Mg3Cu2 (P-3m1)

Mg3Cu2 was derived from Mg3Zn2 (P-3m1) by replacing Zn by Cu.

The geometry is from r2SCAN (our DFT code, 500 eV cutoff) under symmetry constraints. Values from PBEsol (our DFT code) follow a separate relaxation.

Computing times, on virtual CPUs of a shared AMD EPYC server
Method | k-points | One run
r2SCAN (our DFT code) | 9×9×6 | 37 s on 1 CPU
PBEsol (our DFT code) | 9×9×6 | 27 s on 1 CPU
SCAN (VASP) | 9×9×6 | not given
mBEEF (VASP) | 9×9×6 | not given
HSE06 (our DFT code) | 7×7×5 | 71 s on 2 CPUs
HSEsol+SOC (our DFT code) | 7×7×5 | 3.5 min on 8 CPUs
One run is the wall time to compute the 5-atom cell from scratch, at fixed geometry with those k-points, plus any analysis of its bands, orbitals and charges, which differs between methods.

The plasma energy is the unscreened one, from the bands' slopes on the Fermi surface, which was sampled on a fine grid of its own, and not on the k-mesh. It is not the plasmon's energy, which is shifted by transitions between bands. Among metals that have been measured, Drude fits to optical data mostly come within 10% of such values for simple and noble metals. They are up to about 40% lower for transition metals and their compounds, and lower still for strongly correlated ones. The mean over directions is a root mean square. The resistivity is only the part that phonons cause in a perfect, ordered crystal, by the Boltzmann equation with harmonic phonons and no thermal expansion. In tests, half of 74 compounds measured 1.1 to 2 times r2SCAN's value, or 1.2 to 2.1 times PBEsol's, in part from their defects. A quarter measured more, carbides often several times as much, and a few about a third less than was computed. The mean over directions is the inverse of the mean conductivity, and is near a polycrystal's value.

The crystal is trigonal (P-3m1). Its primitive cell in JSON:
{"lattice_angstrom": [[4.408, 0.0, 0.0], [-2.204, 3.8174, 0.0], [0.0, 0.0, 5.3459]], "species": ["Mg", "Mg", "Mg", "Cu", "Cu"], "fractional": [[0.0, 0.0, 0.0], [0.3333, 0.6667, 0.351], [0.6667, 0.3333, 0.649], [0.3333, 0.6667, 0.8666], [0.6667, 0.3333, 0.1334]]}

At 0 K, r2SCAN finds no imaginary vibration in a supercell of 90 atoms.

Formation energy (eV/atom): r2SCAN gives −0.001, PBEsol gives −0.002
Volume per atom (Å³): r2SCAN gives 17.99, PBEsol gives 17.80
Resistivity from phonons at 300 K (mean over directions), in μΩ cm: r2SCAN gives 7.45, PBEsol gives 6.89
Drude plasma energy (mean over directions), in eV: r2SCAN gives 7.28, PBEsol gives 7.30

It has no band gap in r2SCAN. It has none in HSE06 or HSEsol+SOC either.